Cd3HgZn2S6 (P3m1)

This crystal was derived from Cd3HgZn2Se6 (P3m1; itself made from CdSe by substitution) by replacing Se by S.

Method
PBE: plane-wave DFT (ABINIT), gave the structure
PET-MAD-S 1.6: machine-learned potential, relaxed for itself
LDA: plane-wave DFT (VASP), at the PBE geometry

Computing times, on virtual CPUs of a shared server
Method | k-points | One run
PBE (ABINIT) | 8×8×1 | 8.7 min on 8 CPUs
LDA (VASP) | 8×8×1 | not given
PET-MAD-S 1.6 | n/a | under 1 s on 1 CPU
One run is the wall time to compute the 12-atom cell from scratch, at fixed geometry with those k-points, plus any analysis of its bands, orbitals and charges, which differs between methods.

Spin-orbit coupling is left out of the properties listed below, though the crystal holds Hg. The formation energy's elemental references include the S8 molecule.

Properties
Property | Method and value
Band gap (eV) | LDA gives 0.50
Formation energy (eV/atom) | PBE gives −0.593, PET-MAD-S 1.6 gives −0.763
Volume per atom (Å³) | PBE gives 24.17, PET-MAD-S 1.6 gives 23.51
Bulk modulus (GPa) | PET-MAD-S 1.6 gives 62

Local-orbital optB88-vdW in the program SIESTA disagrees on the band gap, giving 0.75 eV.

Stability
At 0 K, PET-MAD-S 1.6 finds no imaginary vibration in a supercell of 48 atoms.

Structure
data_Cd3HgZn2S6
_symmetry_space_group_name_H-M 'P3m1'
_symmetry_Int_Tables_number 156
_cell_length_a 4.073
_cell_length_b 4.073
_cell_length_c 20.185
_cell_angle_alpha 90
_cell_angle_beta 90
_cell_angle_gamma 120
loop_
_atom_site_label
_atom_site_fract_x
_atom_site_fract_y
_atom_site_fract_z
Zn1 0.3333 0.6667 0.3286
Zn2 0.3333 0.6667 0.0037
S1 0 0 0.7141
S2 0.3333 0.6667 0.8873
S3 0 0 0.3623
S4 0.3333 0.6667 0.5405
S5 0 0 0.038
S6 0.3333 0.6667 0.212
Cd1 0 0 0.8404
Cd2 0.3333 0.6667 0.6669
Cd3 0 0 0.1649
Hg1 0 0 0.4897